La3Si2N3O4 (I-4m2)

La3Si2N3O4 was modelled from La3Ti2N3O4 (I-4m2) by replacing Ti by Si.

Structure relaxed by PBE in the program VASP. Relaxed separately: the machine-learned potential SevenNet-0.

Computing times, on virtual CPUs of a shared server
Method | k-points | One run
PBE (VASP) | 6×6×6 | 3.2 min on 1 CPU
SevenNet-0 | n/a | under 1 s on 1 CPU
One run is the wall time to compute the 12-atom cell from scratch, at fixed geometry with those k-points, plus any analysis of its bands, orbitals and charges, which differs between methods.

The crystal is tetragonal (I-4m2). Its primitive cell in fractional coordinates:
a, b, c = 3.684, 3.684, 10.956 Å; α, β, γ = 99.68°, 80.32°, 90°
N 0.5 0.5 0
N 0.0949 0.4051 0.8101
N 0.4051 0.0949 0.1899
O 0.2967 0.7033 0.4066
O 0.7033 0.2967 0.5934
O 0.5967 0.9033 0.8065
O 0.9033 0.5967 0.1935
Si 0.4168 0.5832 0.1665
Si 0.5832 0.4168 0.8335
La 0 0 0
La 0.1805 0.8195 0.639
La 0.8195 0.1805 0.361

Property | PBE | SevenNet-0
Band gap (eV) | 1.17 | n/a
Formation energy (eV/atom) | −2.198 | −2.235
Volume per atom (Å³) | 12.03 | 12.03
Bulk modulus (GPa) | n/a | 177
Harmonic-mean electron mass (m_e) | 0.525 | n/a
Harmonic-mean hole mass (m_e) | 1.07 | n/a

In PBE the gap is indirect; the valence edge is mainly N p and O p; the conduction edge is mainly La d.

At 0 K, SevenNet-0 finds it unstable, with imaginary vibration in a supercell of 48 atoms (down to 95i cm⁻¹).